Relaxed structures: Li13Sn5

In Li13Sn5, every Sn atom was replaced by Al or Ge. Each began in the structure of Li13Sn5, and the atoms and the lattice relaxed within its symmetry.

Li13Sn5 (P-3m1), relaxed in LDA (VASP):
{"group": "P-3m1", "cell": {"a": 4.587, "c": 16.707}, "sites": [["Li", "1b", 0, 0, 0.5], ["Li", "2c", 0, 0, 0.1629], ["Li", "2c", 0, 0, 0.3272], ["Li", "2d", "1/3", "2/3", 0.1114], ["Li", "2d", "1/3", "2/3", 0.2832], ["Li", "2d", "1/3", "2/3", 0.4464], ["Li", "2d", "1/3", "2/3", 0.9463], ["Sn", "1a", 0, 0, 0], ["Sn", "2d", "1/3", "2/3", 0.6082], ["Sn", "2d", "1/3", "2/3", 0.7791]]}

Li13Al5 (P-3m1), relaxed in r2SCAN (our DFT code):
{"group": "P-3m1", "cell": {"a": 4.588, "c": 16.656}, "sites": [["Al", "1a", 0, 0, 0], ["Al", "2d", "1/3", "2/3", 0.6167], ["Al", "2d", "1/3", "2/3", 0.7734], ["Li", "1b", 0, 0, 0.5], ["Li", "2c", 0, 0, 0.1665], ["Li", "2c", 0, 0, 0.3283], ["Li", "2d", "1/3", "2/3", 0.1147], ["Li", "2d", "1/3", "2/3", 0.2864], ["Li", "2d", "1/3", "2/3", 0.4487], ["Li", "2d", "1/3", "2/3", 0.9429]]}

Li13Al5 (P-3m1), relaxed in PBEsol (our DFT code):
{"group": "P-3m1", "cell": {"a": 4.54, "c": 16.544}, "sites": [["Al", "1a", 0, 0, 0], ["Al", "2d", "1/3", "2/3", 0.6157], ["Al", "2d", "1/3", "2/3", 0.7745], ["Li", "1b", 0, 0, 0.5], ["Li", "2c", 0, 0, 0.1662], ["Li", "2c", 0, 0, 0.3283], ["Li", "2d", "1/3", "2/3", 0.1145], ["Li", "2d", "1/3", "2/3", 0.2859], ["Li", "2d", "1/3", "2/3", 0.4483], ["Li", "2d", "1/3", "2/3", 0.9433]]}

Li13Ge5 (P-3m1), relaxed in PBEsol (our DFT code):
{"group": "P-3m1", "cell": {"a": 4.387, "c": 15.756}, "sites": [["Ge", "1a", 0, 0, 0], ["Ge", "2d", "1/3", "2/3", 0.6119], ["Ge", "2d", "1/3", "2/3", 0.7716], ["Li", "1b", 0, 0, 0.5], ["Li", "2c", 0, 0, 0.1639], ["Li", "2c", 0, 0, 0.3291], ["Li", "2d", "1/3", "2/3", 0.1093], ["Li", "2d", "1/3", "2/3", 0.283], ["Li", "2d", "1/3", "2/3", 0.4484], ["Li", "2d", "1/3", "2/3", 0.9438]]}

Li13Ge5 (P-3m1), relaxed in LDA (VASP):
{"group": "P-3m1", "cell": {"a": 4.332, "c": 15.574}, "sites": [["Ge", "1a", 0, 0, 0], ["Ge", "2d", "1/3", "2/3", 0.6115], ["Ge", "2d", "1/3", "2/3", 0.7725], ["Li", "1b", 0, 0, 0.5], ["Li", "2c", 0, 0, 0.1639], ["Li", "2c", 0, 0, 0.329], ["Li", "2d", "1/3", "2/3", 0.1097], ["Li", "2d", "1/3", "2/3", 0.2831], ["Li", "2d", "1/3", "2/3", 0.4483], ["Li", "2d", "1/3", "2/3", 0.9439]]}

Li13Ge5 (P-3m1), held on the lattice of Li13Sn5, relaxed in r2SCAN (our DFT code):
{"group": "P-3m1", "cell": {"a": 4.687, "c": 17.034}, "sites": [["Ge", "1a", 0, 0, 0], ["Ge", "2d", "1/3", "2/3", 0.6123], ["Ge", "2d", "1/3", "2/3", 0.7619], ["Li", "1b", 0, 0, 0.5], ["Li", "2c", 0, 0, 0.1654], ["Li", "2c", 0, 0, 0.332], ["Li", "2d", "1/3", "2/3", 0.0977], ["Li", "2d", "1/3", "2/3", 0.2777], ["Li", "2d", "1/3", "2/3", 0.4477], ["Li", "2d", "1/3", "2/3", 0.9427]]}

Li13Ge5 (P-3m1), held on the lattice of Li13Sn5, relaxed in PBEsol (our DFT code):
{"group": "P-3m1", "cell": {"a": 4.643, "c": 16.891}, "sites": [["Ge", "1a", 0, 0, 0], ["Ge", "2d", "1/3", "2/3", 0.6126], ["Ge", "2d", "1/3", "2/3", 0.7645], ["Li", "1b", 0, 0, 0.5], ["Li", "2c", 0, 0, 0.1652], ["Li", "2c", 0, 0, 0.3316], ["Li", "2d", "1/3", "2/3", 0.1033], ["Li", "2d", "1/3", "2/3", 0.2797], ["Li", "2d", "1/3", "2/3", 0.4477], ["Li", "2d", "1/3", "2/3", 0.9446]]}
